Relaxed structures: TiMoN2

Biaxial strain was applied to TiMoN2 in the (0001) plane. Positive strain is tensile. Indices refer to the conventional cell of the ordered crystal (P63/mmc). The atoms and the rest of the lattice relaxed, so that the only stress is the imposed one.

TiMoN2 (P63/mmc), relaxed in PBE (our DFT code):
{"group": "P6_3/mmc", "cell": {"a": 2.862, "c": 11.172}, "sites": [["Mo", "2a", 0, 0, 0], ["N", "4f", "1/3", "2/3", 0.1276], ["Ti", "2b", 0, 0, 0.25]]}

TiMoN2 (P63/mmc), relaxed in AM05 (SIESTA):
{"group": "P6_3/mmc", "cell": {"a": 2.831, "c": 11.093}, "sites": [["Mo", "2a", 0, 0, 0], ["N", "4f", "1/3", "2/3", 0.1275], ["Ti", "2b", 0, 0, 0.25]]}

TiMoN2 (P63/mmc), -1% biaxial strain in the (0001) plane, relaxed in PBE (our DFT code):
{"group": "P6_3/mmc", "cell": {"a": 2.834, "c": 11.218}, "sites": [["Mo", "2a", 0, 0, 0], ["N", "4f", "1/3", "2/3", 0.1277], ["Ti", "2b", 0, 0, 0.25]]}

TiMoN2 (P63/mmc), -2% biaxial strain in the (0001) plane, relaxed in PBE (our DFT code):
{"group": "P6_3/mmc", "cell": {"a": 2.805, "c": 11.264}, "sites": [["Mo", "2a", 0, 0, 0], ["N", "4f", "1/3", "2/3", 0.1278], ["Ti", "2b", 0, 0, 0.25]]}

TiMoN2 (P63/mmc), -3% biaxial strain in the (0001) plane, relaxed in PBE (our DFT code):
{"group": "P6_3/mmc", "cell": {"a": 2.776, "c": 11.312}, "sites": [["Mo", "2a", 0, 0, 0], ["N", "4f", "1/3", "2/3", 0.1278], ["Ti", "2b", 0, 0, 0.25]]}

TiMoN2 (P63/mmc), -3% biaxial strain in the (0001) plane, relaxed in r2SCAN (our DFT code):
{"group": "P6_3/mmc", "cell": {"a": 2.767, "c": 11.268}, "sites": [["Mo", "2a", 0, 0, 0], ["N", "4f", "1/3", "2/3", 0.1283], ["Ti", "2b", 0, 0, 0.25]]}

TiMoN2 (P63/mmc), -3% biaxial strain in the (0001) plane, relaxed in AM05 (SIESTA):
{"group": "P6_3/mmc", "cell": {"a": 2.747, "c": 11.237}, "sites": [["Mo", "2a", 0, 0, 0], ["N", "4f", "1/3", "2/3", 0.1278], ["Ti", "2b", 0, 0, 0.25]]}

TiMoN2 (P63/mmc), -3% biaxial strain in the (0001) plane, other dimensions held, relaxed in PBE (our DFT code):
{"group": "P6_3/mmc", "cell": {"a": 2.776, "c": 11.172}, "sites": [["Mo", "2a", 0, 0, 0], ["N", "4f", "1/3", "2/3", 0.1281], ["Ti", "2b", 0, 0, 0.25]]}
